Relaxed structures: Hf2ZrC3

The Zr and Hf atoms of Hf2ZrC3 were arranged in different patterns on the sites that they share. All patterns used one cell of 12 atoms with 6 of these sites, and the atoms and the lattice relaxed.

Hf2ZrC3 (P2/m), relaxed in r2SCAN (VASP):
{"group": "P2/m", "cell": {"a": 5.708, "b": 3.295, "c": 8.072, "beta": 90.02}, "sites": [["C", "1a", 0, 0, 0], ["C", "1e", 0.5, 0.5, 0], ["C", "2m", 0.3313, 0, 0.3345], ["C", "2n", 0.1647, 0.5, 0.6643], ["Hf", "1c", 0, 0, 0.5], ["Hf", "1h", 0.5, 0.5, 0.5], ["Hf", "2n", 0.1665, 0.5, 0.1672], ["Zr", "2m", 0.3331, 0, 0.8324]]}

Hf2ZrC3 (P21/m), relaxed in r2SCAN (VASP):
{"group": "P2_1/m", "cell": {"a": 5.708, "b": 3.295, "c": 8.073, "beta": 90.02}, "sites": [["C", "2e", 0.0813, 0.75, 0.3346], ["C", "2e", 0.2459, 0.25, 0.9989], ["C", "2e", 0.4146, 0.75, 0.6643], ["Hf", "2e", 0.0832, 0.75, 0.8324], ["Hf", "2e", 0.2496, 0.25, 0.4996], ["Zr", "2e", 0.4165, 0.75, 0.1671]]}

Hf2ZrC3 (P21/m), relaxed in PBEsol (VASP):
{"group": "P2_1/m", "cell": {"a": 5.667, "b": 3.272, "c": 8.016, "beta": 90.02}, "sites": [["C", "2e", 0.0816, 0.75, 0.3344], ["C", "2e", 0.2464, 0.25, 0.999], ["C", "2e", 0.4149, 0.75, 0.6646], ["Hf", "2e", 0.0832, 0.75, 0.8325], ["Hf", "2e", 0.2497, 0.25, 0.4995], ["Zr", "2e", 0.4165, 0.75, 0.167]]}

Hf2ZrC3 (P21/m), relaxed in PBE (SIESTA):
{"group": "P2_1/m", "cell": {"a": 5.726, "b": 3.306, "c": 8.1, "beta": 90.01}, "sites": [["C", "2e", 0.0819, 0.75, 0.3342], ["C", "2e", 0.2471, 0.25, 0.9991], ["C", "2e", 0.4152, 0.75, 0.665], ["Hf", "2e", 0.0832, 0.75, 0.8326], ["Hf", "2e", 0.2498, 0.25, 0.4995], ["Zr", "2e", 0.4166, 0.75, 0.1669]]}

Hf2ZrC3 (C2/m), relaxed in r2SCAN (VASP):
{"group": "C2/m", "cell": {"a": 5.708, "b": 3.295, "c": 8.073, "beta": 90.02}, "sites": [["C", "2d", 0, 0.5, 0.5], ["C", "4i", 0.1667, 0, 0.1703], ["Hf", "4i", 0.1667, 0, 0.6653], ["Zr", "2b", 0, 0.5, 0]]}

Hf2ZrC3 (C2/m), relaxed in PBEsol (VASP):
{"group": "C2/m", "cell": {"a": 5.667, "b": 3.272, "c": 8.016, "beta": 90.02}, "sites": [["C", "2d", 0, 0.5, 0.5], ["C", "4i", 0.1667, 0, 0.1699], ["Hf", "4i", 0.1667, 0, 0.6654], ["Zr", "2b", 0, 0.5, 0]]}

Hf2ZrC3 (C2/m), relaxed in PBE (SIESTA):
{"group": "C2/m", "cell": {"a": 5.727, "b": 3.306, "c": 8.1, "beta": 90.01}, "sites": [["C", "2d", 0, 0.5, 0.5], ["C", "4i", 0.1667, 0, 0.1693], ["Hf", "4i", 0.1667, 0, 0.6657], ["Zr", "2b", 0, 0.5, 0]]}
